Relaxed structures: Ca3Zn2Ge4

Films of Ca3Zn2Ge4 were cut with (010) or (110) faces. Each has the bulk's composition, and bare surfaces. Indices refer to the conventional cell of the ordered crystal (C2/m). The in-plane lattice was held at the bulk's, and all atoms relaxed.

The (110) surface of Ca3Zn2Ge4 (C2/m), 11.7 Å film, relaxed in r2SCAN:
27
Lattice="8.2971 0.001 0 -1.3424 5.8309 0 0 0 23.8262" pbc="T T F"
Ca 5.37 0.646 6.564
Ge -0.175 1.528 6.92
Zn 2.318 1.353 6.969
Ge 3.819 3.379 7.435
Ca 7.079 4.405 7.827
Ge 1.871 5.061 8.09
Ge 6.973 1.39 9.158
Zn 4.407 1.594 9.231
Ca 1.406 2.427 9.541
Ca 4.139 4.658 10.334
Zn 1.174 5.489 10.591
Ge 6.901 5.657 10.771
Ge 3.771 1.887 11.625
Ca 6.954 2.739 11.913
Ge 1.841 3.59 12.201
Ge 5.665 5.653 13.055
Zn 3.095 5.82 13.235
Ca 1.472 0.819 13.492
Ca 4.206 3.051 14.285
Zn 1.205 3.883 14.595
Ge 6.935 4.089 14.668
Ge 3.741 0.416 15.736
Ca 6.83 1.074 15.999
Ge 1.793 2.099 16.391
Ge 5.787 3.949 16.906
Zn 3.294 4.124 16.857
Ca 0.242 4.832 17.262

The (110) surface of Ca3Zn2Ge4 (C2/m), 11.7 Å film, relaxed in PBEsol:
27
Lattice="8.2281 0.0007 0 -1.3314 5.7673 0 0 0 23.8262" pbc="T T F"
Ca 5.332 0.654 6.594
Ge -0.16 1.561 6.948
Zn 2.323 1.353 7.004
Ge 3.83 3.36 7.462
Ca 7.008 4.39 7.874
Ge 1.837 4.98 8.083
Ge 6.885 1.386 9.171
Zn 4.331 1.543 9.236
Ca 1.378 2.407 9.567
Ca 4.113 4.602 10.346
Zn 1.181 5.45 10.589
Ge 6.856 5.607 10.776
Ge 3.761 1.869 11.632
Ca 6.896 2.709 11.913
Ge 1.804 3.548 12.194
Ge 5.606 5.579 13.05
Zn 3.053 5.735 13.238
Ca 1.452 0.816 13.48
Ca 4.187 3.011 14.259
Zn 1.234 3.875 14.59
Ge 6.908 4.032 14.656
Ge 3.728 0.438 15.743
Ca 6.785 1.028 15.952
Ge 1.735 2.058 16.364
Zn 3.242 4.064 16.823
Ge 5.725 3.857 16.878
Ca 0.233 4.763 17.232
